W6NiZn (Pm-3)

This crystal was built from Ta6NiZn (Pm-3; itself made from Zr3Au by substitution) by replacing Ta by W.

We optimised the atoms and lattice with plane-wave PBEsol in GPAW, keeping the symmetry. For comparison we relaxed it with the machine-learned potential PET-OMat-S and PBE (VASP).

Computing times, on virtual CPUs of a shared server
Method | k-points | One run
PBEsol (GPAW) | 7×7×7 | 2 min on 2 CPUs
PBE (VASP) | 7×7×7 | not given
LAK (VASP) | 7×7×7 | not given
PET-OMat-S | n/a | under 1 s on 1 CPU
One run is the wall time to compute the 8-atom cell from scratch, at fixed geometry with those k-points, plus any analysis of its bands, orbitals and charges, which differs between methods.

The density of states is a broadened average over interpolated bands, and can be 20% or more from the value at the Fermi level itself. The properties listed below are for a state with no moment on Ni.

Formation energy (eV/atom): PBEsol gives 0.162, PET-OMat-S gives 0.209
Volume per atom (Å³): PBEsol gives 14.73, PET-OMat-S gives 15.32, PBE gives 15.23
Bulk modulus (GPa): PET-OMat-S gives 252
Density of states at E_F (states/eV per atom): PBEsol gives 0.74, PBE gives 0.78

It has no band gap in PBEsol, and the states at the Fermi level are mainly W d and Ni d.

At 0 K, PET-OMat-S finds no imaginary vibration in a supercell of 64 atoms. In PBEsol it is unstable against its elements.

The crystal is cubic (Pm-3). Its primitive cell in POSCAR format:
W6NiZn
1.0
4.9031 0 0
0 4.9031 0
0 0 4.9031
Ni Zn W
1 1 6
Direct
0.5 0.5 0.5
0 0 0
0.5 0.2501 0
0.5 0.7499 0
0.2501 0 0.5
0.7499 0 0.5
0 0.5 0.2501
0 0.5 0.7499